Relaxed structures: NiSi

Biaxial strain was applied to NiSi in the (001) plane. Positive strain is tensile. The atoms and the rest of the lattice relaxed, so that the only stress is the imposed one.

NiSi (Pnma), -2% biaxial strain in the (001) plane, relaxed in PBE (GPAW):
{"group": "Pnma", "cell": {"a": 5.087, "b": 3.29, "c": 5.747}, "sites": [["Ni", "4c", 0.008, 0.25, 0.8102], ["Si", "4c", 0.1798, 0.25, 0.4207]]}

NiSi (Pnma), -1% biaxial strain in the (001) plane, relaxed in PBE (GPAW):
{"group": "Pnma", "cell": {"a": 5.139, "b": 3.324, "c": 5.687}, "sites": [["Ni", "4c", 0.008, 0.25, 0.811], ["Si", "4c", 0.1796, 0.25, 0.4188]]}

NiSi (Pnma), +1% biaxial strain in the (001) plane, relaxed in PBE (GPAW):
{"group": "Pnma", "cell": {"a": 5.243, "b": 3.391, "c": 5.567}, "sites": [["Ni", "4c", 0.0079, 0.25, 0.8125], ["Si", "4c", 0.1794, 0.25, 0.4148]]}

NiSi (Pnma), +2% biaxial strain in the (001) plane, relaxed in PBE (GPAW):
{"group": "Pnma", "cell": {"a": 5.295, "b": 3.425, "c": 5.51}, "sites": [["Ni", "4c", 0.0077, 0.25, 0.813], ["Si", "4c", 0.1794, 0.25, 0.4127]]}

NiSi (Pnma), +2% biaxial strain in the (001) plane, other dimensions held, relaxed in PBE (GPAW):
{"group": "Pnma", "cell": {"a": 5.295, "b": 3.425, "c": 5.626}, "sites": [["Ni", "4c", 0.0066, 0.25, 0.811], ["Si", "4c", 0.1808, 0.25, 0.4154]]}
